Orthorhombic MnGaNO from first principles

MnGaNO was modelled from ZnGaNO (Pca21) by replacing Zn by Mn.

The geometry is from r2SCAN (VASP, 520 eV cutoff) under symmetry constraints. Single-point runs followed with the hybrid HSE06 (VASP). Values from PBEsol (VASP) follow a separate relaxation.

Computing times, on virtual CPUs of a shared Intel Xeon server
Method | k-points | One run
r2SCAN (VASP) | 4×4×5 | not given
PBEsol (VASP) | 4×4×5 | not given
mBJ (VASP) | 4×4×5 | not given
PBE0 (VASP) | 3×2×3 | not given
HSE06 (VASP) | 3×2×3 | not given
PBEsol+DMFT (w2dynamics) | 6×6×6 | 11 min on 8 CPUs
One run is the wall time to compute the 16-atom cell from scratch, at fixed geometry with those k-points, plus any analysis of its bands, orbitals and charges, which differs between methods. DMFT's k-points and times are for primitive cells, which can have fewer atoms, and one run covers its bands and all the iterations of its loop.

The formation energy's elemental references include antiferromagnetic fcc Mn. Optical values are for the mean permittivity over polarisations, from direct transitions, broadened by 0.1 eV or more, and lack excitons, local fields and phonons. They have a k-mesh of their own (6×6×8), which can leave them a few per cent off. For HSE06 they come from the transitions of r2SCAN, all moved by the difference between the direct gaps, which can jump by a few tenths of an eV where that gap changes its k-point or its bands. The onset of absorption is not the band gap. In tests on known crystals, it was typically 23% too low in PBEsol and 8% too low in r2SCAN, but 9% too high with the hybrid HSE06. Where d or f shells are partly filled, semilocal DFT can put their empty levels several eV too low, or make an insulator a metal, and the spectrum is then far off. In tests on transparent crystals, the index at 589 nm was typically 11% too high in PBEsol and 6% too high in r2SCAN, and 3 or 4% off with the hybrid HSE06. Bulk MnGaNO was computed with parallel spins. At its relaxed geometry under PBEsol, the lower of two antiparallel starts ends about 175 meV per magnetic atom lower, so the moment, gap and stability given are not the ground state's.

Property | r2SCAN | HSE06 | PBEsol
Band gap (eV) | 0.46 | 1.64 | 0.07
Formation energy (eV/atom) | −1.246 | n/a | −0.892
Spin moment per atom (μB) | 1.25 | 1.25 | 1.25
Volume per atom (Å³) | 12.39 | n/a | 12.19
Onset of strong absorption (10 per μm), in eV | 3.76 | 4.57 | 3.24
Reflectance at 589 nm (%) | 15.1 | 14.6 | 18.2

In r2SCAN the valence edge is mainly Mn d and O p. PBE0 typically makes a semiconductor's gap 0.5 eV too wide. The hybrid PBE0 in the program VASP disagrees on the band gap, giving 2.30 eV. Dynamical mean-field theory (PBEsol+DMFT in w2dynamics; U = 6.8 eV and J = 0.76 eV on Mn d; a static U of 6 eV on N p and 8 eV on O p) describes the paramagnet at 600 K. Such results depend on U and J, and a gap is typically 0.6 eV off. The paramagnet is an insulator, whose gap is set by a wide band with few states. It has a gap of about 2.5 eV and unscreened d moments of up to 4.8 μB.

At 0 K, the machine-learned potential MACE-MPA-0 finds no imaginary vibration in a supercell of 32 atoms.

{"space_group": "Pca21 (No. 29)", "abc_angstrom": [5.683, 6.607, 5.278], "angles": [90, 90, 90], "sites": [["N", "4a", 0.095, 0.6112, 0.3657], ["O", "4a", 0.0651, 0.1406, 0.398], ["Mn", "4a", 0.4218, 0.1358, 0.4981], ["Ga", "4a", 0.09, 0.6102, 0.0003]]}